Relaxed structures: TaNb2CN2

One point defect at a time was put into TaNb2CN2: Ta-on-Nb antisite (next to 6 N); Ta vacancy. The perfect cell has 24 atoms. Its lattice was held, and the atoms relaxed.

A neutral Ta-on-Nb antisite (next to 6 N) in TaNb2CN2 (P3m1), 24-atom cell, relaxed in r2SCAN (VASP):
{"group": "P3m1", "cell": {"a": 5.966, "c": 8.603}, "sites": [["C", "1b", "1/3", "2/3", 0.0008], ["C", "3d", 0.3337, 0.1669, 0.0008], ["N", "1b", "1/3", "2/3", 0.3355], ["N", "1b", "1/3", "2/3", 0.6634], ["N", "3d", 0.3307, 0.1654, 0.6627], ["N", "3d", 0.3308, 0.1654, 0.3361], ["Nb", "1a", 0, 0, 0.8355], ["Nb", "3d", 0.0001, 0.5, 0.8351], ["Nb", "3d", 0.001, 0.5005, 0.5005], ["Ta", "1a", 0, 0, 0.1643], ["Ta", "1a", 0, 0, 0.5006], ["Ta", "3d", 0, 0.5, 0.1647]]}

A neutral Ta-on-Nb antisite (next to 6 N) in TaNb2CN2 (P3m1), 24-atom cell, relaxed in PBEsol (VASP):
{"group": "P3m1", "cell": {"a": 5.926, "c": 8.553}, "sites": [["C", "1c", "2/3", "1/3", 0.0003], ["C", "3d", 0.1665, 0.3329, 0.0003], ["N", "1c", "2/3", "1/3", 0.336], ["N", "1c", "2/3", "1/3", 0.6634], ["N", "3d", 0.1677, 0.3353, 0.3364], ["N", "3d", 0.1677, 0.3354, 0.6629], ["Nb", "1b", "1/3", "2/3", 0.8349], ["Nb", "3d", 0.3334, 0.1667, 0.8344], ["Nb", "3d", 0.3342, 0.1671, 0.5006], ["Ta", "1b", "1/3", "2/3", 0.1648], ["Ta", "1b", "1/3", "2/3", 0.5006], ["Ta", "3d", 0.3333, 0.1667, 0.1653]]}

A neutral Ta vacancy in TaNb2CN2 (P3m1), 24-atom cell, relaxed in r2SCAN (VASP):
{"group": "P3m1", "cell": {"a": 5.966, "c": 8.603}, "sites": [["C", "1b", "1/3", "2/3", 0.0077], ["C", "3d", 0.3578, 0.1789, 0.9952], ["N", "1b", "1/3", "2/3", 0.3321], ["N", "1b", "1/3", "2/3", 0.661], ["N", "3d", 0.3308, 0.1654, 0.6638], ["N", "3d", 0.3531, 0.1766, 0.3397], ["Nb", "1a", 0, 0, 0.4887], ["Nb", "1a", 0, 0, 0.8477], ["Nb", "3d", 0.0045, 0.5023, 0.8354], ["Nb", "3d", 0.5008, 0.0016, 0.5], ["Ta", "3d", 0.5083, 0.0165, 0.1651]]}

A neutral Ta vacancy in TaNb2CN2 (P3m1), 24-atom cell, relaxed in PBEsol (VASP):
{"group": "P3m1", "cell": {"a": 5.926, "c": 8.553}, "sites": [["C", "1b", "1/3", "2/3", 0.0062], ["C", "3d", 0.3576, 0.1788, 0.9953], ["N", "1b", "1/3", "2/3", 0.333], ["N", "1b", "1/3", "2/3", 0.6612], ["N", "3d", 0.3299, 0.1649, 0.6637], ["N", "3d", 0.3529, 0.1764, 0.3404], ["Nb", "1a", 0, 0, 0.4892], ["Nb", "1a", 0, 0, 0.8462], ["Nb", "3d", 0.0034, 0.5017, 0.8345], ["Nb", "3d", 0.5008, 0.0015, 0.5001], ["Ta", "3d", 0.5073, 0.0146, 0.1654]]}
